Relaxed structures: BiGaSe3

One point defect at a time was put into BiGaSe3: Ga vacancy; Se vacancy (next to 3 Bi); F interstitial. The perfect cell has 30 atoms. Its lattice was held, and the atoms relaxed.

BiGaSe3 (P-1), relaxed in PBEsol:
{"group": "P-1", "cell": {"a": 3.901, "b": 7.671, "c": 10.033, "alpha": 92.72, "beta": 90.0, "gamma": 90.0}, "sites": [["Bi", "2i", 0.2493, 0.2084, 0.936], ["Ga", "2i", 0.25, 0.4528, 0.3749], ["Se", "2i", 0.2498, 0.7066, 0.5391], ["Se", "2i", 0.2507, 0.0204, 0.178], ["Se", "2i", 0.2515, 0.5135, 0.1492]]}

A neutral Ga vacancy in BiGaSe3 (P-1), 30-atom cell, spin-polarized, relaxed in PBEsol:
29
Lattice="7.6677 -3.9006 0.2256 0.1813 3.9006 10.0315 -7.6677 -7.8013 -0.2256" pbc="T T T"
Bi 1.778 -0.973 0.431
Bi 1.555 -8.711 0.736
Bi 1.562 -4.871 0.736
Se -3.99 -6.861 1.411
Se -0.12 -10.865 1.52
Se 3.861 -2.982 1.534
Se -0.267 -6.795 1.779
Se 0.092 -2.758 1.828
Se 3.623 -6.817 1.977
Ga -3.465 -6.857 3.783
Ga 4.264 -3.007 3.874
Ga -3.193 -3.174 3.964
Se -1.821 -5.114 4.221
Se -2.101 -1.01 4.636
Se 5.46 -1.076 4.805
Se 2.244 0.794 5.355
Se 2.334 -3.106 5.452
Se -4.868 -3.23 5.896
Ga 3.451 -1.016 6.3
Ga 3.699 -4.84 6.474
Se -3.659 -4.428 7.555
Se 0.116 2.896 8.144
Se 0.366 -4.721 8.246
Se 0.093 -0.811 8.399
Se 3.94 -0.868 8.627
Se -3.61 -0.769 8.583
Bi -1.354 -6.748 9.157
Bi -1.608 -2.864 9.315
Bi -1.587 1.141 9.585

A neutral Se vacancy (next to 3 Bi) in BiGaSe3 (P-1), 30-atom cell, relaxed in PBEsol:
29
Lattice="7.6677 -3.9006 0.2256 0.1813 3.9006 10.0315 -7.6677 -7.8013 -0.2256" pbc="T T T"
Bi 1.677 -8.787 0.62
Bi 1.67 -4.865 0.593
Bi 1.354 -0.959 0.825
Se -3.922 -6.901 1.285
Se 3.756 -6.768 1.626
Se 3.717 -2.897 1.572
Se -0.1 -6.814 1.661
Se -0.168 -10.63 1.88
Se -0.115 -3.015 1.929
Ga -3.43 -6.836 3.574
Ga -3.378 -2.919 3.684
Ga 4.262 -2.953 3.856
Se -2.134 -4.912 4.473
Se -2.156 -0.964 4.573
Se 5.455 -0.977 4.745
Se -5.318 -6.796 5.196
Se 2.324 -2.96 5.418
Se 2.414 -6.858 5.527
Ga -3.968 -4.929 6.148
Ga 3.514 -0.98 6.323
Ga 3.584 -4.857 6.405
Se 0.267 -0.807 8.234
Se 0.33 -5.011 8.263
Se -3.543 -4.941 8.444
Se -3.507 -0.883 8.448
Se 4.073 -1.009 8.584
Bi -1.4 -2.925 9.258
Bi -1.469 -6.88 9.513
Bi -1.368 1.086 9.565

A neutral F interstitial in BiGaSe3 (P-1), 30-atom cell, relaxed in PBEsol:
31
Lattice="7.6677 -3.9006 0.2256 0.1813 3.9006 10.0315 -7.6677 -7.8013 -0.2256" pbc="T T T"
Bi 1.579 -8.772 0.654
Bi 1.59 -4.896 0.655
Bi 1.699 -0.988 1.193
Se -3.862 -6.71 1.346
Se 3.816 -3.083 1.546
Se 3.733 -6.848 1.608
Se -0.175 -6.839 1.716
Se -0.208 -10.63 1.787
Se -0.192 -3.032 1.824
F 2.086 -0.971 3.315
Ga -3.589 -6.852 3.678
Ga -3.487 -2.938 3.697
Ga 4.066 -2.905 3.877
Se -2.281 -0.958 4.546
Se -2.271 -4.903 4.573
Se 5.343 -0.989 4.763
Se 2.276 -6.836 5.524
Se 2.22 -2.97 5.519
Se 2.237 1.03 5.543
Ga -4.136 -4.875 6.218
Ga 3.508 -4.875 6.392
Ga 3.438 -0.98 6.372
Se 0.325 -4.856 8.179
Se 0.296 -0.957 8.195
Se -3.597 -0.925 8.442
Se 0.413 2.916 8.357
Se -3.652 -4.854 8.511
Se 4.043 -0.956 8.642
Bi -1.315 -6.837 9.291
Bi -1.447 -2.925 9.269
Bi -1.325 1.019 9.348
